MgHg3O4 (P-43m)

This crystal was modelled from MgCd3O4 (P-43m) by replacing Cd by Hg.

Our DFT code relaxed the cell in r2SCAN, with our DFT code's soft PAW datasets, plane waves to 500 eV, Gaussian smearing of 0.1 eV. A copy was also relaxed with the machine-learned potential MACE-MPA-0, the hybrid HSE06 (our DFT code) and the hybrid HISS (our DFT code).

Computing times, on virtual CPUs of a shared AMD EPYC server
Method | k-points | One run
r2SCAN (our DFT code) | 8×8×8 | 53 s on 1 CPU
SCAN (VASP) | 8×8×8 | not given
HSE06 (our DFT code) | 8×8×8 | 2.3 min on 8 CPUs
HISS (our DFT code) | 8×8×8 | 68 s on 8 CPUs
MACE-MPA-0 | n/a | under 1 s on 1 CPU
One run is the wall time to compute the 8-atom cell from scratch, at fixed geometry with those k-points, plus any analysis of its bands, orbitals and charges, which differs between methods.

HSE06 tends to make a metal's bands too wide and its moments too large, so a GGA is often nearer to measurement. HISS is a doubly range-separated hybrid on PBE, with exact exchange only at middle range. The density of states is a broadened average over interpolated bands, and can be 20% or more from the value at the Fermi level itself.

The crystal is cubic (P-43m). Its primitive cell in fractional coordinates:
a, b, c = 5.043, 5.043, 5.043 Å; α, β, γ = 90°, 90°, 90°
O 0.2258 0.2258 0.2258
O 0.2258 0.7742 0.7742
O 0.7742 0.7742 0.2258
O 0.7742 0.2258 0.7742
Mg 0 0 0
Hg 0 0.5 0.5
Hg 0.5 0 0.5
Hg 0.5 0.5 0

Formation energy (eV/atom): r2SCAN gives −0.866, MACE-MPA-0 gives −0.917, HSE06 gives −0.743
Volume per atom (Å³): r2SCAN gives 16.03, MACE-MPA-0 gives 16.80, HSE06 gives 15.97, HISS gives 15.65
Density of states at E_F (states/eV per atom): r2SCAN gives 0.20
Highest phonon at Γ (cm⁻¹): r2SCAN gives 499, MACE-MPA-0 gives 469, HSE06 gives 497, HISS gives 513

It has no band gap in r2SCAN, and the states at the Fermi level are mainly O p and Hg d.

At 0 K, r2SCAN finds no imaginary vibration at the zone centre, though PBEsol in our DFT code finds it unstable against strain.